Relaxed structures: Bi3SbS3Te3

One point defect at a time was put into Bi3SbS3Te3: S vacancy (next to 3 Sb); Te-on-S antisite (next to 3 Bi and 3 Sb); Cu interstitial. The perfect cell has 30 atoms. Its lattice was held, and the atoms relaxed.

Bi3SbS3Te3 (Cm), relaxed in r2SCAN+D3(BJ):
{"group": "Cm", "cell": {"a": 7.223, "b": 4.17, "c": 19.852, "beta": 96.97}, "sites": [["Bi", "2a", 0.1962, 0.5, 0.089], ["Bi", "2a", 0.29, 0, 0.8715], ["Bi", "2a", 0.3114, 0.5, 0.4327], ["S", "2a", 0.0085, 0.5, 0.5216], ["S", "2a", 0.1013, 0.5, 0.8044], ["S", "2a", 0.3907, 0.5, 0.6715], ["Sb", "2a", 0.2003, 0, 0.6081], ["Te", "2a", 0.1142, 0, 0.3399], ["Te", "2a", 0.394, 0, 0.1814], ["Te", "2a", 0.4934, 0.5, 0.98]]}

Bi3SbS3Te3 (Cm), relaxed in r2SCAN+D3(BJ)-ATM:
{"group": "Cm", "cell": {"a": 7.229, "b": 4.174, "c": 19.965, "beta": 96.93}, "sites": [["Bi", "2a", 0.1887, 0, 0.5671], ["Bi", "2a", 0.2094, 0.5, 0.1279], ["Bi", "2a", 0.3036, 0, 0.9114], ["S", "2a", 0.1097, 0, 0.3294], ["S", "2a", 0.3978, 0, 0.1946], ["S", "2a", 0.4905, 0, 0.4786], ["Sb", "2a", 0.3033, 0.5, 0.3924], ["Te", "2a", 0.0061, 0, 0.0199], ["Te", "2a", 0.1059, 0.5, 0.8196], ["Te", "2a", 0.3849, 0.5, 0.6593]]}

A neutral S vacancy (next to 3 Sb) in Bi3SbS3Te3 (Cm), 30-atom cell, relaxed in r2SCAN+D3(BJ):
29
Lattice="-6.2554 -3.6115 0 6.2554 -3.6115 0 2.0851 1.2038 19.7052" pbc="T T T"
Te -2.092 -3.595 0.46
Te 2.096 -3.626 0.46
Te 0.031 0.018 0.54
Bi 0.004 -2.391 2.603
Bi 4.186 -2.413 2.603
Bi -4.19 -2.419 2.68
S -2 -1.155 3.949
S -0.034 -4.85 3.972
S 2.038 -1.216 3.972
S 2.057 -3.919 6.514
S -2.366 -3.482 6.514
Sb 3.942 -2.55 7.612
Sb -0.238 -2.534 7.612
Sb -4.332 -2.501 7.738
S -0.226 -4.393 9.255
S 2.338 -1.611 9.255
S -1.666 -0.962 9.27
Bi 2.139 -3.764 11.02
Bi -2.19 -3.489 11.02
Bi 0.178 0.103 11.193
Te 0.077 -2.378 12.756
Te 4.235 -2.356 12.756
Te -4.072 -2.351 13.188
Te 0.001 -4.799 16.198
Te -2.053 -1.185 16.209
Te 2.1 -1.211 16.198
Bi -2.063 -3.615 18.025
Bi 2.093 -3.591 18.025
Bi 0.008 0.005 18.028

A neutral S vacancy (next to 3 Sb) in Bi3SbS3Te3 (Cm), 30-atom cell, relaxed in rVV10:
29
Lattice="-6.3833 -3.6854 0 6.3833 -3.6854 0 2.1278 1.2285 19.5713" pbc="T T T"
Te -2.136 -3.672 0.429
Te 2.135 -3.699 0.429
Te 0.027 0.016 0.499
Bi -0.012 -2.453 2.611
Bi 4.253 -2.469 2.611
Bi -4.291 -2.477 2.685
S -0.043 -4.958 3.995
S -2.053 -1.185 3.98
S 2.068 -1.244 3.995
S 2.103 -3.893 6.363
S -2.32 -3.603 6.363
Sb -4.347 -2.51 7.548
Sb -0.162 -2.635 7.585
Sb 4.02 -2.508 7.585
S -0.146 -4.571 9.238
S 2.352 -1.527 9.238
S -1.837 -1.061 9.269
Bi 2.186 -3.779 11.061
Bi -2.179 -3.588 11.061
Bi 0.082 0.048 11.12
Te 0.077 -2.415 12.841
Te 4.331 -2.411 12.841
Te -4.18 -2.414 13.113
Te 0.005 -4.897 15.971
Te -2.102 -1.214 15.968
Te 2.145 -1.232 15.971
Bi -2.111 -3.687 17.831
Bi 2.135 -3.67 17.831
Bi 0.002 0.001 17.828

A neutral S vacancy (next to 3 Sb) in Bi3SbS3Te3 (Cm), 30-atom cell, relaxed in r2SCAN+D3(BJ)-ATM:
29
Lattice="-6.2609 -3.6147 0 6.2609 -3.6147 0 2.087 1.2049 19.819" pbc="T T T"
Te -2.091 -3.599 0.457
Te 2.099 -3.626 0.457
Te 0.031 0.018 0.532
Bi 0.005 -2.392 2.602
Bi 4.192 -2.414 2.602
Bi -4.19 -2.419 2.673
S -2.007 -1.159 3.946
S -0.028 -4.85 3.966
S 2.046 -1.214 3.966
S 2.058 -3.921 6.567
S -2.367 -3.487 6.567
Sb 3.939 -2.555 7.677
Sb -0.243 -2.541 7.677
Sb -4.336 -2.503 7.785
S -0.224 -4.398 9.321
S 2.34 -1.61 9.321
S -1.675 -0.967 9.335
Bi 2.138 -3.765 11.089
Bi -2.192 -3.495 11.089
Bi 0.176 0.102 11.253
Te 0.076 -2.377 12.821
Te 4.24 -2.36 12.821
Te -4.08 -2.356 13.251
Te 0.003 -4.803 16.31
Te -2.055 -1.187 16.32
Te 2.103 -1.211 16.31
Bi -2.064 -3.617 18.136
Bi 2.097 -3.594 18.136
Bi 0.009 0.005 18.138

A neutral Te-on-S antisite (next to 3 Bi and 3 Sb) in Bi3SbS3Te3 (Cm), 30-atom cell, relaxed in r2SCAN+D3(BJ):
30
Lattice="-6.2554 -3.6115 0 6.2554 -3.6115 0 2.0851 1.2038 19.7052" pbc="T T T"
Te -6.179 -3.583 0.373
Te -2.023 -3.56 0.373
Te 2.14 -3.58 0.385
Bi 2.151 -5.98 2.519
Bi 0.067 -2.37 2.519
Bi 4.239 -2.368 2.483
S 0.055 -4.784 3.827
S 4.228 -4.738 3.809
S 2.181 -1.192 3.809
S -2.082 -3.419 6.289
S 0.168 -0.094 6.289
S 1.889 -3.725 6.42
Sb -4.191 -2.588 7.546
Sb -0.167 -2.335 7.546
Sb 3.798 -2.623 7.778
S 4.11 -4.637 9.381
S 2.209 -1.345 9.381
Te -0.086 -4.865 9.45
Bi 2.02 -3.649 11.331
Bi -2.17 -3.637 11.352
Bi -0.065 -0.06 11.352
Te 4.183 -2.4 13.135
Te 1.991 -6.027 13.185
Te -0.054 -2.486 13.185
Te 0.061 -4.78 16.144
Te 4.225 -4.778 16.139
Te 2.145 -1.175 16.139
Bi -2.023 -3.578 17.956
Bi 2.138 -3.581 17.966
Bi 6.316 -3.574 17.956

A neutral Te-on-S antisite (next to 3 Bi and 3 Sb) in Bi3SbS3Te3 (Cm), 30-atom cell, relaxed in rVV10:
30
Lattice="-6.3833 -3.6854 0 6.3833 -3.6854 0 2.1278 1.2285 19.5713" pbc="T T T"
Te -2.118 -3.681 0.401
Te 2.137 -3.68 0.401
Te 0.009 0.006 0.401
Bi -4.25 -2.455 2.566
Bi 0.005 -2.453 2.566
Bi 4.26 -2.454 2.568
S 0.006 -4.91 3.892
S 4.262 -4.907 3.907
S 2.136 -1.227 3.907
S -2.076 -3.709 6.238
S 2.057 -3.727 6.25
S 6.389 -3.629 6.238
Sb -4.234 -2.519 7.485
Sb 4.154 -2.516 7.524
Sb -0.043 -2.407 7.485
S 4.264 -4.884 9.342
S 2.158 -1.236 9.342
Te -0.007 -4.918 9.36
Bi -2.216 -3.638 11.245
Bi 2.202 -3.643 11.249
Bi -0.003 -0.1 11.245
Te 2.069 -6.109 13.112
Te 0 -2.525 13.112
Te 4.319 -2.421 13.098
Te 4.265 -4.906 15.949
Te 2.139 -1.224 15.949
Te 0.012 -4.907 15.966
Bi -2.123 -3.679 17.804
Bi 2.137 -3.68 17.808
Bi 0.008 0.001 17.804

A neutral Te-on-S antisite (next to 3 Bi and 3 Sb) in Bi3SbS3Te3 (Cm), 30-atom cell, relaxed in r2SCAN+D3(BJ)-ATM:
30
Lattice="-6.2609 -3.6147 0 6.2609 -3.6147 0 2.087 1.2049 19.819" pbc="T T T"
Te -6.18 -3.583 0.37
Te -2.019 -3.56 0.37
Te 2.148 -3.579 0.382
Bi 2.159 -5.981 2.52
Bi 0.074 -2.369 2.52
Bi 4.248 -2.367 2.484
S 0.062 -4.784 3.829
S 4.238 -4.741 3.81
S 2.187 -1.189 3.81
S -2.088 -3.405 6.332
S 0.181 -0.106 6.332
S 1.88 -3.734 6.475
Sb -4.199 -2.598 7.597
Sb -0.176 -2.337 7.597
Sb 3.784 -2.635 7.841
S 4.108 -4.64 9.442
S 2.21 -1.352 9.442
Te -0.092 -4.873 9.511
Bi 2.011 -3.659 11.398
Bi -2.175 -3.648 11.419
Bi -0.073 -0.06 11.419
Te 4.18 -2.406 13.203
Te 1.987 -6.037 13.252
Te -0.061 -2.49 13.252
Te 4.235 -4.779 16.247
Te 2.153 -1.172 16.247
Te 0.067 -4.781 16.252
Bi -2.018 -3.578 18.064
Bi 2.146 -3.581 18.074
Bi 6.327 -3.574 18.064

A neutral Cu interstitial in Bi3SbS3Te3 (Cm), 30-atom cell, spin-polarized, relaxed in r2SCAN+D3(BJ):
31
Lattice="-6.2554 -3.6115 0 6.2554 -3.6115 0 2.0851 1.2038 19.7052" pbc="T T T"
Te -2.075 -3.622 0.382
Te 2.081 -3.598 0.382
Te 0.015 0.009 0.4
Bi 0.006 -2.408 2.54
Bi 4.173 -2.402 2.54
Bi -4.178 -2.412 2.569
S -2.084 -1.203 3.822
S -0.004 -4.82 3.879
S 2.079 -1.205 3.879
S 2.205 -3.722 6.463
S -2.121 -3.452 6.463
S -0.068 -0.039 6.468
Sb 4.166 -2.573 7.718
Sb -4.077 -2.354 7.677
Sb -0.145 -2.329 7.718
S -2.002 -1.156 9.322
S -0.057 -4.789 9.536
S 2.079 -1.267 9.536
Bi 0.06 0.035 11.091
Bi -2.12 -3.698 11.18
Bi 1.993 -3.599 11.18
Te -0.027 -2.371 13.015
Te 4.188 -2.449 13.015
Te -4.204 -2.427 13.066
Cu 0.031 0.018 14.505
Te 0.008 -4.86 16.117
Te -2.004 -1.157 16.083
Te 2.051 -1.174 16.117
Bi -2.08 -3.599 17.931
Bi 2.098 -3.614 17.931
Bi 0.011 0.006 18.057

A neutral Cu interstitial in Bi3SbS3Te3 (Cm), 30-atom cell, spin-polarized, relaxed in rVV10:
31
Lattice="-6.3833 -3.6854 0 6.3833 -3.6854 0 2.1278 1.2285 19.5713" pbc="T T T"
Te -2.13 -3.696 0.425
Te 2.117 -3.682 0.425
Te 0.007 0.004 0.436
Bi -4.268 -2.464 2.634
Bi -0.006 -2.458 2.626
Bi 4.251 -2.462 2.626
S -0.012 -4.917 3.953
S -2.136 -1.233 3.957
S 2.119 -1.237 3.953
S -2.141 -3.68 6.341
S 2.125 -3.7 6.341
S 0.05 0.029 6.341
Sb -4.273 -2.467 7.569
Sb 0.01 -2.471 7.587
Sb 4.248 -2.442 7.587
S -0.034 -4.896 9.348
S 2.126 -1.267 9.348
S -2.08 -1.201 9.365
Bi 0.008 0.005 10.989
Bi -2.129 -3.669 11.062
Bi 2.142 -3.695 11.062
Te 4.264 -2.46 12.94
Te 0.001 -2.448 12.94
Te -4.268 -2.464 12.983
Cu 0.005 0.003 14.374
Te -0.001 -4.946 15.964
Te -2.086 -1.204 15.952
Te 2.1 -1.213 15.964
Bi -2.132 -3.685 17.83
Bi 2.126 -3.689 17.83
Bi -0.004 -0.003 17.922

A neutral Cu interstitial in Bi3SbS3Te3 (Cm), 30-atom cell, spin-polarized, relaxed in r2SCAN+D3(BJ)-ATM:
31
Lattice="-6.2609 -3.6147 0 6.2609 -3.6147 0 2.087 1.2049 19.819" pbc="T T T"
Te -2.073 -3.624 0.374
Te 2.086 -3.598 0.374
Te 0.018 0.01 0.392
Bi 0.009 -2.408 2.534
Bi 4.18 -2.403 2.534
Bi -4.178 -2.412 2.563
S -2.084 -1.203 3.816
S 0 -4.824 3.874
S 2.083 -1.203 3.874
S 2.218 -3.732 6.513
S -2.123 -3.442 6.513
S -0.083 -0.048 6.519
Sb -4.073 -2.352 7.729
Sb 4.167 -2.591 7.775
Sb -0.16 -2.326 7.775
S -2.007 -1.159 9.376
S -0.059 -4.795 9.614
S 2.079 -1.268 9.614
Bi 0.061 0.035 11.163
Bi -2.125 -3.712 11.257
Bi 1.984 -3.599 11.257
Te 4.191 -2.457 13.093
Te -4.215 -2.433 13.141
Te -0.032 -2.371 13.093
Cu 0.033 0.019 14.59
Te 0.011 -4.865 16.22
Te -1.999 -1.154 16.183
Te 2.053 -1.172 16.22
Bi -2.079 -3.6 18.032
Bi 2.103 -3.615 18.032
Bi 0.014 0.008 18.162
